Relaxed structures: TaNbSe3

Hydrostatic pressure was applied to TaNbSe3. The atoms and the lattice relaxed at each pressure.

TaNbSe3 (P21/m), at 2 GPa, relaxed in PBE (GPAW):
{"group": "P2_1/m", "cell": {"a": 6.574, "b": 3.405, "c": 9.181, "beta": 103.74}, "sites": [["Nb", "2e", 0.3187, 0.75, 0.003], ["Se", "2e", 0.0252, 0.25, 0.8413], ["Se", "2e", 0.2745, 0.25, 0.4853], ["Se", "2e", 0.4803, 0.25, 0.2061], ["Ta", "2e", 0.1131, 0.75, 0.6358]]}

TaNbSe3 (P21/m), at 4 GPa, relaxed in PBE (GPAW):
{"group": "P2_1/m", "cell": {"a": 6.519, "b": 3.379, "c": 9.12, "beta": 103.54}, "sites": [["Nb", "2e", 0.3169, 0.75, 0.0031], ["Se", "2e", 0.022, 0.25, 0.8413], ["Se", "2e", 0.2771, 0.25, 0.4846], ["Se", "2e", 0.4801, 0.25, 0.2072], ["Ta", "2e", 0.1127, 0.75, 0.6359]]}

TaNbSe3 (P21/m), at 6 GPa, relaxed in PBE (GPAW):
{"group": "P2_1/m", "cell": {"a": 6.473, "b": 3.356, "c": 9.066, "beta": 103.43}, "sites": [["Nb", "2e", 0.3155, 0.75, 0.0032], ["Se", "2e", 0.0196, 0.25, 0.8411], ["Se", "2e", 0.2793, 0.25, 0.484], ["Se", "2e", 0.4798, 0.25, 0.2082], ["Ta", "2e", 0.1125, 0.75, 0.6358]]}
